Trigonal Cs2TeCl3Br3 from first principles

Cs2TeCl3Br3 was built from K2TeCl3Br3 (R3m; itself made from K2TeBr6 by substitution) by replacing K by Cs.

How was it computed?
GPAW relaxed the cell in PBEsol, with GPAW's PBE PAW data sets, plane waves to 500 eV, Gaussian smearing of 0.02 eV. That geometry also served for the hybrid HSE03 (VASP). A copy was also relaxed with the machine-learned potential PET-OMAD-S+D3(BJ).

Computing times, on virtual CPUs of a shared server
Method | k-points | One run
PBEsol (GPAW) | 4×4×4 | 1.8 min on 2 CPUs
r2SCAN+rVV10 (VASP) | 4×4×4 | not given
HSE03 (VASP) | 2×2×2 | not given
PET-OMAD-S+D3(BJ) | n/a | under 1 s on 1 CPU
One run is the wall time to compute the 9-atom cell from scratch, at fixed geometry with those k-points, plus any analysis of its bands, orbitals and charges, which differs between methods.

Spin-orbit coupling is left out of the properties listed below, though the crystal holds Te. The formation energy's elemental references include the Br2 molecule.

Where are the atoms?
The crystal is trigonal (R3m). Its primitive cell in POSCAR format:
Cs2TeCl3Br3
1.0
3.7795 2.1821 6.1261
-3.7795 2.1821 6.1261
0 -4.3642 6.1261
Cl Cs Br Te
3 2 3 1
Direct
0.7601 0.2347 0.7601
0.7601 0.7601 0.2347
0.2347 0.7601 0.7601
0.7479 0.7479 0.7479
0.2489 0.2489 0.2489
0.2518 0.7462 0.2518
0.2518 0.2518 0.7462
0.7462 0.2518 0.2518
0.9985 0.9985 0.9985

What does the calculation predict?
Property | Method and value
Band gap (eV) | PBEsol gives 2.22, HSE03 gives 2.84
Formation energy (eV/atom) | PBEsol gives −1.338, PET-OMAD-S+D3(BJ) gives −1.433
Volume per atom (Å³) | PBEsol gives 33.68, PET-OMAD-S+D3(BJ) gives 31.07
Bulk modulus (GPa) | PBEsol gives 11, PET-OMAD-S+D3(BJ) gives 16

In PBEsol the gap is indirect; the valence edge is mainly Br p and Cl p. Local-orbital PBE in the program SIESTA disagrees on the volume per atom, giving 36.92 Å³.

What is known of its stability?
At 0 K, PBEsol finds no imaginary vibration at the zone centre.